Crystal record: Hf3Zr3O2 (C2)

The starting structure is that of Zr3O (P6_322), with half of the Zr replaced by Hf in one ordered arrangement.

PBEsol: plane-wave DFT (VASP), gave the structure
SevenNet-l3i5: machine-learned potential, relaxed for itself
r2SCAN: meta-GGA DFT (VASP), at the PBEsol geometry

Computing times, on virtual CPUs of a shared server
Method | k-points | One run
PBEsol (VASP) | 8×8×8 | 4.5 min on 2 CPUs
r2SCAN (VASP) | 8×8×8 | 2.9 min on 12 CPUs
SevenNet-l3i5 | n/a | under 1 s on 1 CPU
One run is the wall time to compute the 8-atom cell from scratch, at fixed geometry with those k-points, plus any analysis of its bands, orbitals and charges, which differs between methods.

The density of states is a broadened average over interpolated bands, and can be 20% or more from the value at the Fermi level itself. The k-mesh alone can make changes of about 3% in the density of states, so its trend here is hardly resolved.

The crystal is monoclinic (C2). Its primitive cell in extended XYZ format, in Å:
8
Lattice="2.771 -4.8036 -0.005 5.5456 0 -0.005 -0.0422 0.0244 5.1166" pbc="T T T"
O 5.503 -3.2 3.845
O 2.752 -1.611 1.262
Zr 6.423 -4.782 2.538
Zr 0.923 -1.605 2.569
Zr 4.609 -1.622 -0.005
Hf 4.645 -4.796 0.003
Hf 1.799 -3.152 5.104
Hf 3.69 -3.164 2.553

Formation energy (eV/atom): PBEsol gives −1.475, SevenNet-l3i5 gives −1.373
Volume per atom (Å³): PBEsol gives 17.04, SevenNet-l3i5 gives 17.92
Bulk modulus (GPa): SevenNet-l3i5 gives 136
Density of states at E_F (states/eV per atom): PBEsol gives 0.65, r2SCAN gives 0.57

It has no band gap in PBEsol, and the states at the Fermi level are mainly Zr d and Hf d.

At 0 K, SevenNet-l3i5 finds no imaginary vibration in a supercell of 64 atoms.